Relaxed structures: Y3RhGa3Sn2

The outermost plane of Sn on both faces of a (10-10) film of Y3RhGa3Sn2 was replaced by Si, Ge or Pb. The film has 18 atoms in its cell. They relaxed, at the in-plane lattice that an earlier step gave it.

A (10-10) film of Y3RhGa3Sn2, about 12 Å thick (on the ordered crystal's own axes), relaxed in PBEsol:
18
Lattice="7.1556 0 0 0 4.2793 0 0 0 24.0584" pbc="T T F"
Y 4.836 0 6.691
Sn 7.085 2.14 6.719
Ga 2.789 2.14 7.584
Y 0.743 0 8.825
Ga 5.249 2.14 8.935
Rh 3.593 0 9.107
Ga 2.805 2.14 10.321
Sn 0.036 2.14 10.978
Y 5.063 0 11.452
Y 1.486 0 12.607
Sn 3.614 2.14 13.08
Ga 6.383 2.14 13.738
Rh 0.015 0 14.952
Ga 1.672 2.14 15.123
Y 4.321 0 15.233
Ga 6.367 2.14 16.475
Sn 3.507 2.14 17.339
Y 1.258 0 17.368

A (10-10) film of Y3RhGa3Sn2, about 12 Å thick (on the ordered crystal's own axes), with Si for the outermost Sn, relaxed in PBEsol:
18
Lattice="7.1556 0 0 0 4.2793 0 0 0 23.6767" pbc="T T F"
Y 5.006 0 6.56
Si 6.959 2.14 6.864
Ga 2.801 2.14 7.421
Y 0.73 0 8.599
Ga 5.258 2.14 8.788
Rh 3.578 0 8.893
Ga 2.801 2.14 10.143
Sn 0.028 2.14 10.8
Y 5.039 0 11.251
Y 1.461 0 12.426
Sn 3.606 2.14 12.877
Ga 6.379 2.14 13.533
Rh 0.001 0 14.784
Ga 1.68 2.14 14.889
Y 4.308 0 15.077
Ga 6.378 2.14 16.256
Si 3.381 2.14 16.813
Y 1.428 0 17.117

A (10-10) film of Y3RhGa3Sn2, about 12 Å thick (on the ordered crystal's own axes), with Ge for the outermost Sn, relaxed in PBEsol:
18
Lattice="7.1556 0 0 0 4.2793 0 0 0 23.6767" pbc="T T F"
Y 4.987 0 6.557
Ge 6.977 2.14 6.808
Ga 2.814 2.14 7.419
Y 0.733 0 8.593
Ga 5.246 2.14 8.797
Rh 3.576 0 8.9
Ga 2.797 2.14 10.147
Sn 0.028 2.14 10.795
Y 5.042 0 11.256
Y 1.464 0 12.421
Sn 3.606 2.14 12.881
Ga 6.375 2.14 13.53
Rh 7.154 0 14.777
Ga 1.669 2.14 14.879
Y 4.311 0 15.084
Ga 6.391 2.14 16.258
Ge 3.399 2.14 16.869
Y 1.409 0 17.119

A (10-10) film of Y3RhGa3Sn2, about 12 Å thick (on the ordered crystal's own axes), with Pb for the outermost Sn, relaxed in PBEsol:
18
Lattice="7.1556 0 0 0 4.2793 0 0 0 23.6767" pbc="T T F"
Pb 7.109 2.14 6.359
Y 4.754 0 6.489
Ga 2.792 2.14 7.393
Y 0.754 0 8.633
Ga 5.247 2.14 8.724
Rh 3.597 0 8.926
Ga 2.816 2.14 10.131
Sn 0.047 2.14 10.767
Y 5.083 0 11.272
Y 1.505 0 12.405
Sn 3.625 2.14 12.91
Ga 6.394 2.14 13.545
Rh 0.019 0 14.75
Y 4.332 0 15.043
Ga 1.67 2.14 14.952
Ga 6.37 2.14 16.283
Y 1.176 0 17.188
Pb 3.532 2.14 17.318
